Relaxed structures: Mg3ZnO4

One point defect at a time was put into Mg3ZnO4: O vacancy (site 2 of 4); O vacancy (site 3 of 4); Zn vacancy. The perfect cell has 32 atoms. Its lattice was held, and the atoms relaxed.

Mg3ZnO4 (C2/m), relaxed in r2SCAN+D3(BJ)-ATM:
{"group": "C2/m", "cell": {"a": 17.907, "b": 3.47, "c": 5.996, "beta": 109.5}, "sites": [["Mg", "4i", 0.0623, 0, 0.7324], ["Mg", "4i", 0.1867, 0, 0.5191], ["Mg", "4i", 0.1883, 0.5, 0.0226], ["O", "4i", 0.0621, 0, 0.3974], ["O", "4i", 0.0646, 0.5, 0.8968], ["O", "4i", 0.1873, 0, 0.8542], ["O", "4i", 0.1894, 0.5, 0.3566], ["Zn", "4i", 0.063, 0.5, 0.2279]]}

A neutral O vacancy (site 2 of 4) in Mg3ZnO4 (C2/m), 32-atom cell, relaxed in r2SCAN:
31
Lattice="-2.0469 -3.4798 5.6535 2.0469 -3.4798 -5.6535 6.9368 1.7399 5.6973" pbc="T T T"
Mg 2.47 -3.473 -3.407
O 1.651 -3.478 -1.585
Mg 3.644 -3.488 -0.806
Zn 1.321 -5.236 -0.577
Zn 1.309 -1.723 -0.574
O 5.607 -3.459 -0.096
O 3.32 -1.742 0.131
Mg 5.233 -1.734 0.807
O 0.715 -5.235 1.323
O 0.698 -1.722 1.331
Mg 2.694 -5.209 2.005
Mg 2.659 -1.75 2.024
Mg 0.28 -3.484 2.167
O 4.653 -5.221 2.721
O 4.682 -1.738 2.729
O 2.32 -3.479 2.945
O 2.333 -0.002 2.969
Mg 6.594 -1.74 3.56
Mg 4.295 -3.493 3.688
Mg 4.298 0.014 3.694
O -0.369 -3.481 4.086
O 6.245 -3.497 4.415
O 6.245 0.017 4.419
Mg 1.588 -3.472 4.814
O 3.555 -3.499 5.545
O 1.309 -1.74 5.773
Zn 5.565 -3.724 6.347
Zn 5.563 0.244 6.353
Mg 3.341 -1.744 6.486
O 5.276 -1.745 7.188
Mg 4.584 -1.74 9.098

A neutral O vacancy (site 2 of 4) in Mg3ZnO4 (C2/m), 32-atom cell, relaxed in PBEsol:
31
Lattice="-2.0502 -3.4874 5.6607 2.0502 -3.4874 -5.6607 6.9486 1.7437 5.7048" pbc="T T T"
Mg 2.465 -3.481 -3.419
O 1.652 -3.486 -1.584
Mg 3.645 -3.495 -0.807
Zn 1.325 -5.248 -0.579
Zn 1.313 -1.726 -0.575
O 5.618 -3.468 -0.094
O 3.328 -1.745 0.131
Mg 5.252 -1.738 0.812
O 0.714 -5.246 1.317
O 0.697 -1.726 1.326
Mg 2.697 -5.222 2.006
Mg 2.664 -1.753 2.026
Mg 0.282 -3.492 2.168
O 4.661 -5.232 2.727
O 4.69 -1.742 2.735
O 2.321 -3.487 2.948
O 2.334 -0.001 2.971
Mg 6.608 -1.744 3.566
Mg 4.302 -3.501 3.693
Mg 4.305 0.014 3.7
O -0.371 -3.489 4.094
O 6.256 -3.505 4.426
O 6.255 0.017 4.43
Mg 1.588 -3.48 4.821
O 3.563 -3.506 5.554
O 1.312 -1.744 5.78
Zn 5.576 -3.713 6.351
Zn 5.574 0.225 6.358
Mg 3.347 -1.748 6.496
O 5.286 -1.749 7.197
Mg 4.593 -1.744 9.116

A neutral O vacancy (site 2 of 4) in Mg3ZnO4 (C2/m), 32-atom cell, relaxed in r2SCAN+D3(BJ)-ATM:
31
Lattice="-2.0406 -3.4698 5.638 2.0406 -3.4698 -5.638 6.9188 1.7349 5.6829" pbc="T T T"
Mg 2.461 -3.463 -3.397
O 1.647 -3.468 -1.58
Mg 3.634 -3.478 -0.803
Zn 1.317 -5.22 -0.575
Zn 1.304 -1.719 -0.572
O 5.592 -3.449 -0.095
O 3.311 -1.736 0.131
Mg 5.22 -1.729 0.807
O 0.713 -5.221 1.32
O 0.696 -1.717 1.329
Mg 2.687 -5.195 2
Mg 2.653 -1.744 2.02
Mg 0.281 -3.474 2.161
O 4.641 -5.206 2.714
O 4.669 -1.733 2.722
O 2.314 -3.469 2.937
O 2.328 -0.002 2.962
Mg 6.578 -1.735 3.547
Mg 4.284 -3.483 3.678
Mg 4.288 0.014 3.686
O -0.367 -3.471 4.074
O 6.229 -3.487 4.405
O 6.228 0.017 4.408
Mg 1.584 -3.462 4.801
O 3.547 -3.489 5.53
O 1.307 -1.735 5.758
Zn 5.55 -3.717 6.334
Zn 5.548 0.247 6.34
Mg 3.332 -1.74 6.468
O 5.263 -1.74 7.168
Mg 4.573 -1.735 9.073

A neutral O vacancy (site 3 of 4) in Mg3ZnO4 (C2/m), 32-atom cell, relaxed in r2SCAN:
31
Lattice="-2.0469 -3.4798 5.6535 2.0469 -3.4798 -5.6535 6.9368 1.7399 5.6973" pbc="T T T"
Mg 2.364 -3.474 -3.435
O 1.694 -3.48 -1.533
Mg 3.663 -3.481 -0.803
Zn 1.353 -5.228 -0.56
Zn 1.342 -1.731 -0.573
O 5.629 -3.472 -0.103
O 3.352 -1.739 0.151
Mg 5.33 -1.739 0.862
O 0.686 -5.219 1.318
O 0.667 -1.741 1.313
O 7.309 -1.738 1.59
Mg 2.667 -5.218 2.02
Mg 2.597 -1.742 1.998
Mg 0.302 -3.486 2.221
O 4.632 -5.219 2.748
O 2.295 -3.475 2.954
O 2.299 -0.005 2.952
Mg 6.689 -1.742 3.501
Mg 4.28 -3.469 3.673
Mg 4.28 -0.011 3.672
O -0.373 -3.479 4.114
O 6.257 -3.472 4.376
O 6.256 -0.008 4.374
Mg 1.614 -3.479 4.848
O 3.581 -3.488 5.55
O 1.312 -1.741 5.797
Zn 5.587 -3.478 6.262
Zn 5.582 -0.002 6.264
Mg 3.284 -1.741 6.504
O 5.258 -1.742 7.236
Mg 4.564 -1.738 9.124

A neutral O vacancy (site 3 of 4) in Mg3ZnO4 (C2/m), 32-atom cell, relaxed in PBEsol:
31
Lattice="-2.0502 -3.4874 5.6607 2.0502 -3.4874 -5.6607 6.9486 1.7437 5.7048" pbc="T T T"
Mg 2.367 -3.481 -3.446
O 1.698 -3.487 -1.532
Mg 3.666 -3.489 -0.803
Zn 1.357 -5.24 -0.56
Zn 1.345 -1.734 -0.575
O 5.638 -3.48 -0.102
O 3.36 -1.742 0.154
Mg 5.344 -1.742 0.863
O 0.688 -5.23 1.315
O 0.666 -1.744 1.308
O 7.32 -1.741 1.592
Mg 2.673 -5.229 2.021
Mg 2.596 -1.746 1.997
Mg 0.3 -3.494 2.218
O 4.641 -5.23 2.753
O 2.299 -3.481 2.956
O 2.304 -0.007 2.954
Mg 6.707 -1.746 3.514
Mg 4.286 -3.477 3.68
Mg 4.287 -0.01 3.678
O -0.375 -3.487 4.122
O 6.265 -3.477 4.386
O 6.264 -0.011 4.384
Mg 1.613 -3.486 4.855
O 3.587 -3.495 5.558
O 1.315 -1.745 5.803
Zn 5.595 -3.484 6.271
Zn 5.59 -0.003 6.272
Mg 3.294 -1.745 6.513
O 5.269 -1.746 7.245
Mg 4.573 -1.742 9.141

A neutral O vacancy (site 3 of 4) in Mg3ZnO4 (C2/m), 32-atom cell, relaxed in r2SCAN+D3(BJ)-ATM:
31
Lattice="-2.0406 -3.4698 5.638 2.0406 -3.4698 -5.638 6.9188 1.7349 5.6829" pbc="T T T"
Mg 2.358 -3.464 -3.425
O 1.69 -3.47 -1.529
Mg 3.653 -3.471 -0.8
Zn 1.349 -5.213 -0.559
Zn 1.338 -1.726 -0.572
O 5.613 -3.461 -0.102
O 3.343 -1.734 0.152
Mg 5.314 -1.734 0.864
O 0.685 -5.204 1.316
O 0.665 -1.736 1.31
O 7.289 -1.733 1.588
Mg 2.66 -5.203 2.016
Mg 2.591 -1.737 1.993
Mg 0.302 -3.476 2.215
O 4.62 -5.204 2.741
O 2.289 -3.465 2.946
O 2.294 -0.006 2.944
Mg 6.67 -1.737 3.492
Mg 4.269 -3.456 3.662
Mg 4.27 -0.014 3.661
O -0.371 -3.469 4.103
O 6.24 -3.461 4.364
O 6.24 -0.009 4.362
Mg 1.611 -3.469 4.835
O 3.572 -3.478 5.535
O 1.31 -1.736 5.781
Zn 5.572 -3.468 6.246
Zn 5.568 -0.002 6.248
Mg 3.276 -1.736 6.487
O 5.245 -1.737 7.218
Mg 4.552 -1.733 9.1

A neutral Zn vacancy in Mg3ZnO4 (C2/m), 32-atom cell, spin-polarized, relaxed in r2SCAN:
31
Lattice="-2.0469 -3.4798 5.6535 2.0469 -3.4798 -5.6535 6.9368 1.7399 5.6973" pbc="T T T"
Mg 2.324 -3.503 -3.477
O 1.667 -3.49 -1.527
Mg 3.617 -3.476 -0.821
Zn 1.358 -5.23 -0.568
Zn 1.221 -1.729 -0.53
O 5.498 -3.467 -0.088
O 3.243 -1.727 0.103
Mg 5.434 -1.772 0.876
O 0.701 -5.223 1.291
O 0.772 -1.733 1.341
O 7.309 -1.585 1.628
Mg 2.669 -5.241 2.034
Mg 2.681 -1.719 2.042
Mg 0.282 -3.453 2.155
O 4.649 -5.232 2.754
O 4.646 -1.729 2.751
O 2.314 -3.487 2.947
O 2.294 0.007 2.97
Mg 6.632 -1.736 3.488
Mg 4.271 -3.485 3.665
Mg 4.33 0.007 3.799
O -0.369 -3.471 4.101
O 6.366 0.007 4.312
O 6.264 -3.481 4.381
Mg 1.598 -3.488 4.817
O 3.558 -3.497 5.54
O 1.28 -1.761 5.784
Zn 5.605 -3.482 6.236
Mg 3.345 -1.713 6.508
O 5.253 -1.885 7.257
Mg 4.584 -1.739 9.12

A neutral Zn vacancy in Mg3ZnO4 (C2/m), 32-atom cell, spin-polarized, relaxed in PBEsol:
31
Lattice="-2.0502 -3.4874 5.6607 2.0502 -3.4874 -5.6607 6.9486 1.7437 5.7048" pbc="T T T"
Mg 2.311 -3.522 -3.499
O 1.67 -3.506 -1.53
Mg 3.617 -3.483 -0.831
Zn 1.354 -5.239 -0.57
Zn 1.22 -1.736 -0.537
O 5.503 -3.479 -0.101
O 3.263 -1.733 0.099
Mg 5.456 -1.781 0.877
O 0.696 -5.233 1.288
O 0.787 -1.74 1.334
O 7.321 -1.605 1.628
Mg 2.674 -5.25 2.042
Mg 2.692 -1.727 2.038
Mg 0.267 -3.452 2.149
O 4.654 -5.238 2.759
O 4.653 -1.738 2.753
O 2.315 -3.495 2.955
O 2.298 0.004 2.966
Mg 6.648 -1.741 3.488
Mg 4.28 -3.491 3.677
Mg 4.348 0.003 3.798
O -0.37 -3.471 4.115
O 6.373 0.005 4.313
O 6.274 -3.488 4.407
Mg 1.592 -3.495 4.826
O 3.567 -3.496 5.556
O 1.274 -1.761 5.793
Zn 5.604 -3.486 6.27
Mg 3.375 -1.708 6.528
O 5.264 -1.874 7.275
Mg 4.596 -1.742 9.137

A neutral Zn vacancy in Mg3ZnO4 (C2/m), 32-atom cell, spin-polarized, relaxed in r2SCAN+D3(BJ)-ATM:
31
Lattice="-2.0406 -3.4698 5.638 2.0406 -3.4698 -5.638 6.9188 1.7349 5.6829" pbc="T T T"
Mg 2.317 -3.493 -3.466
O 1.662 -3.479 -1.523
Mg 3.607 -3.466 -0.817
Zn 1.355 -5.215 -0.568
Zn 1.219 -1.723 -0.527
O 5.484 -3.457 -0.086
O 3.235 -1.721 0.104
Mg 5.416 -1.766 0.874
O 0.699 -5.209 1.288
O 0.768 -1.728 1.338
O 7.289 -1.585 1.623
Mg 2.663 -5.226 2.028
Mg 2.674 -1.714 2.038
Mg 0.281 -3.443 2.148
O 4.637 -5.218 2.747
O 4.634 -1.722 2.745
O 2.308 -3.478 2.937
O 2.288 0.007 2.964
Mg 6.614 -1.73 3.48
Mg 4.26 -3.476 3.655
Mg 4.318 0.007 3.791
O -0.367 -3.463 4.089
O 6.347 0.008 4.307
O 6.248 -3.472 4.369
Mg 1.595 -3.478 4.804
O 3.549 -3.488 5.525
O 1.28 -1.756 5.769
Zn 5.591 -3.473 6.22
Mg 3.336 -1.709 6.49
O 5.24 -1.876 7.235
Mg 4.573 -1.734 9.095
